Relaxed structures: Ag3Sb

In Ag3Sb, a fraction x of the Sb atoms was replaced by Bi. Every composition used one cell of 8 atoms with 2 of these sites, and the atoms and the lattice relaxed.

Ag3Sb (Pmmn), relaxed in r2SCAN+D4 (VASP):
{"group": "Pmmn", "origin": 2, "cell": {"a": 4.861, "b": 5.958, "c": 5.284}, "sites": [["Ag", "2a", 0.25, 0.25, 0.173], ["Ag", "4e", 0.25, 0.0017, 0.6546], ["Sb", "2b", 0.25, 0.75, 0.1697]]}

Ag3Sb (Pmmn), relaxed in LDA (SIESTA):
{"group": "Pmmn", "origin": 2, "cell": {"a": 4.78, "b": 5.875, "c": 5.224}, "sites": [["Ag", "2a", 0.25, 0.25, 0.181], ["Ag", "4e", 0.25, 0.0013, 0.6547], ["Sb", "2b", 0.25, 0.75, 0.1603]]}

Ag6BiSb (Pmm2), relaxed in PBEsol (our DFT code):
{"group": "Pmm2", "cell": {"a": 4.781, "b": 5.983, "c": 5.369}, "sites": [["Ag", "1a", 0, 0, 0.8014], ["Ag", "1d", 0.5, 0.5, 0.1834], ["Ag", "2g", 0, 0.2558, 0.351], ["Ag", "2h", 0.5, 0.256, 0.6543], ["Bi", "1c", 0.5, 0, 0.1575], ["Sb", "1b", 0, 0.5, 0.8471]]}

Ag6BiSb (Pmm2), relaxed in r2SCAN+D4 (VASP):
{"group": "Pmm2", "cell": {"a": 4.835, "b": 6.027, "c": 5.405}, "sites": [["Ag", "1a", 0, 0, 0.8044], ["Ag", "1d", 0.5, 0.5, 0.1806], ["Ag", "2g", 0, 0.2549, 0.3511], ["Ag", "2h", 0.5, 0.2562, 0.654], ["Bi", "1c", 0.5, 0, 0.1628], ["Sb", "1b", 0, 0.5, 0.8418]]}

Ag6BiSb (Pmm2), relaxed in HSE06 (our DFT code):
{"group": "Pmm2", "cell": {"a": 4.92, "b": 6.106, "c": 5.381}, "sites": [["Ag", "1a", 0, 0, 0.8159], ["Ag", "1d", 0.5, 0.5, 0.1689], ["Ag", "2g", 0, 0.2536, 0.35], ["Ag", "2h", 0.5, 0.257, 0.6544], ["Bi", "1c", 0.5, 0, 0.1695], ["Sb", "1b", 0, 0.5, 0.8368]]}

Ag6BiSb (Pmm2), relaxed in LDA (SIESTA):
{"group": "Pmm2", "cell": {"a": 4.757, "b": 5.947, "c": 5.332}, "sites": [["Ag", "1a", 0, 0, 0.7993], ["Ag", "1d", 0.5, 0.5, 0.1871], ["Ag", "2g", 0, 0.2554, 0.3508], ["Ag", "2h", 0.5, 0.2556, 0.6537], ["Bi", "1c", 0.5, 0, 0.155], ["Sb", "1b", 0, 0.5, 0.8496]]}

Ag3Bi (Pmmn), relaxed in PBEsol (our DFT code):
{"group": "Pmmn", "origin": 2, "cell": {"a": 4.739, "b": 5.962, "c": 5.608}, "sites": [["Ag", "2a", 0.25, 0.25, 0.2131], ["Ag", "4e", 0.25, 0.5016, 0.6457], ["Bi", "2b", 0.25, 0.75, 0.1399]]}

Ag3Bi (Pmmn), relaxed in HSE06 (our DFT code):
{"group": "Pmmn", "origin": 2, "cell": {"a": 4.921, "b": 6.123, "c": 5.511}, "sites": [["Ag", "2a", 0.25, 0.25, 0.1915], ["Ag", "4e", 0.25, 0.0006, 0.6492], ["Bi", "2b", 0.25, 0.75, 0.1582]]}

Ag3Bi (Pmmn), relaxed in LDA (SIESTA):
{"group": "Pmmn", "origin": 2, "cell": {"a": 4.715, "b": 5.931, "c": 5.554}, "sites": [["Ag", "2a", 0.25, 0.25, 0.2135], ["Ag", "4e", 0.25, 0.5018, 0.6454], ["Bi", "2b", 0.25, 0.75, 0.1384]]}
